Orthorhombic Sc2PtNi2Si2 from first principles

The starting structure is that of Sc2Pt3Si2 (Pbam), with the Pt on one of its sites replaced by Ni.

VASP relaxed the atoms and the lattice in PBE, with PBE PAW potentials (Si, Sc_sv, Ni_pv, Pt), a 520 eV cutoff, Gaussian smearing of 0.1 eV and 5×3×7 k-points along the computed cell's own vectors. The spins are collinear and spin–orbit coupling is left out, so no moment has an orbital part. An atom's moment is the part within a sphere round it, so the atoms' moments needn't add up to the cell's.

Computing times, on virtual CPUs of a shared Intel Xeon server
Method | k-points | Work | Runs | Total CPU time
PBE (VASP) | 5×3×7 | 1 cell of 14 atoms, relaxed | 6 | 7.1 h
A total includes any relaxation, mostly from another method's geometry, and further runs for band edges, spin states, other properties or references, whose cells and meshes can differ.

The PBE formation energy is against the pure elements, each relaxed by the same method, and has no fitted corrections. In a test on known compounds, such values lay typically 0.05 eV per atom from measured enthalpies, and over 0.18 in one case of ten. It doesn't show whether the crystal is stable against other compounds.

Net spin moment of the 14-atom cell: PBE gives 0.00 μB
Formation energy: PBE gives −0.886 eV/atom
Volume: PBE gives 14.80 Å³ per atom

In PBE the state given has no atom with a moment of 0.1 μB or more, and no gap or one of under 0.1 eV. Its spins started with sizes of 1.5 μB on Ni. The crystal was first relaxed from a start with parallel spins, and two other patterns of signs were then tried at that geometry. Both ended with much the same moments as the first. An order that wasn't tried may lie lower. The relaxation kept the symmetry of the atoms and their starting spins. Any distortions of under 0.02 Å were then averaged out.

The crystal is orthorhombic (Pbam). Its 14-atom cell in extended XYZ format, in Å:
14
Lattice="5.9401 0 0 0 8.5808 0 0 0 4.0661" pbc="T T T"
Si 3.503 3 2.033
Si 2.437 5.581 2.033
Si 0.533 1.291 2.033
Si 5.407 7.29 2.033
Sc 5.443 2.849 0
Sc 0.497 5.732 0
Sc 2.473 1.441 0
Sc 3.467 7.14 0
Ni 4.131 0.73 2.033
Ni 1.81 7.851 2.033
Ni 1.161 3.561 2.033
Ni 4.78 5.02 2.033
Pt 2.97 4.29 0
Pt 0 0 0

Spin moments in μB, in the same order of atoms:
PBE: 0.00 0.00 0.00 0.00 0.00 0.00 0.00 0.00 0.00 0.00 0.00 0.00 0.00 0.00